Orthorhombic Eu2CoMoO6 from first principles

The starting structure is that of Ba2CoWO6 (I4/mmm), with Ba replaced by Eu, and W replaced by Mo.

VASP relaxed the atoms and the lattice in PBE+U, with PBE PAW potentials (O, Co, Mo_pv, Eu), a 520 eV cutoff, Gaussian smearing of 0.05 eV, U = 3.32 eV on Co d, U = 4.38 eV on Mo d, U = 6 eV on Eu f and 4×4×3 k-points along the computed cell's own vectors. The spins are collinear and spin–orbit coupling is left out, so no moment has an orbital part. An atom's moment is the part within a sphere round it, so the atoms' moments needn't add up to the cell's. In a test, such moments on V to Ni lay typically 0.2 to 0.4 μB from measured ordered moments. In a test, a search of spin orders like the one below ended with antiparallel spins for three in four known antiferromagnets, and with parallel ones for seven in eight ferromagnets.

Computing times, on virtual CPUs of a shared Intel Xeon server
Method | k-points | Work | Runs | Total CPU time
PBE+U (VASP) | 4×4×3 | 1 cell of 20 atoms, relaxed | 11 | 12 h
A total includes any relaxation, mostly from another method's geometry, and further runs for band edges, spin states, other properties or references, whose cells and meshes can differ.

A machine-learned potential finds that the relaxed structure, once disturbed, distorts and gains about 64 meV per atom or more. The relaxed crystal lies within 0.1 Å of the higher symmetry I4/mmm. In a test of crystals so near a higher symmetry, about one in twenty had stopped over 1 meV per atom short of its minimum. The PBE+U formation energy is against the pure elements, each relaxed by the same method but with no U on Co or Mo. It includes the fitted corrections of Wang et al. (2021) that the Materials Project uses: −0.687 eV for each O, −1.638 eV for each Co and −3.202 eV for each Mo. In a test on known compounds, such values lay typically 0.05 eV per atom from measured enthalpies, and over 0.18 in one case of ten. It doesn't show whether the crystal is stable against other compounds.

Net spin moment of the 20-atom cell: PBE+U gives 0.00 μB
Formation energy: PBE+U gives −2.480 eV/atom
Volume: PBE+U gives 12.69 Å³ per atom

In PBE+U the state given has antiparallel spins that cancel, and a gap at the computed k-points. Its spins started with sizes of 4 μB on Co and 7 μB on Eu. The cell was doubled to hold this order. The crystal was first relaxed from a start with parallel spins, and two other patterns of signs were then tried at that geometry. The lower lay 147 meV per atom of Co or Eu below the first state, so it was relaxed in its turn and is the one given. The first had parallel spins, with a net moment of 33.93 μB for this cell. An order that wasn't tried may lie lower. The relaxation kept the symmetry of the atoms and their starting spins. Any distortions of under 0.02 Å were then averaged out. The crystal started in the space group I4/mmm and ended in Immm. That change may belong to this one state at 0 K, and need not be seen in a sample.

The crystal is orthorhombic (Immm). Its 20-atom cell in fractional coordinates:
a, b, c = 5.595, 5.599, 8.103 Å; α, β, γ = 90°, 90°, 90°
O 0.2432 0.2434 0
O 0 0 0.7624
O 0.7568 0.2434 0
O 0.2432 0.7566 0
O 0.5 0.5 0.7376
O 0.7568 0.7566 0
O 0.7432 0.7434 0.5
O 0.5 0.5 0.2624
O 0.2568 0.7434 0.5
O 0.7432 0.2566 0.5
O 0 0 0.2376
O 0.2568 0.2566 0.5
Co 0.5 0.5 0
Co 0 0 0.5
Mo 0 0 0
Mo 0.5 0.5 0.5
Eu 0.5 0 0.7487
Eu 0 0.5 0.7513
Eu 0 0.5 0.2487
Eu 0.5 0 0.2513

Spin moments in μB, in the same order of atoms:
PBE+U: 0.05 −0.03 0.05 0.05 0.03 0.05 −0.05 0.03 −0.05 −0.05 −0.03 −0.05 2.71 −2.71 0.02 −0.02 6.71 −6.71 −6.71 6.71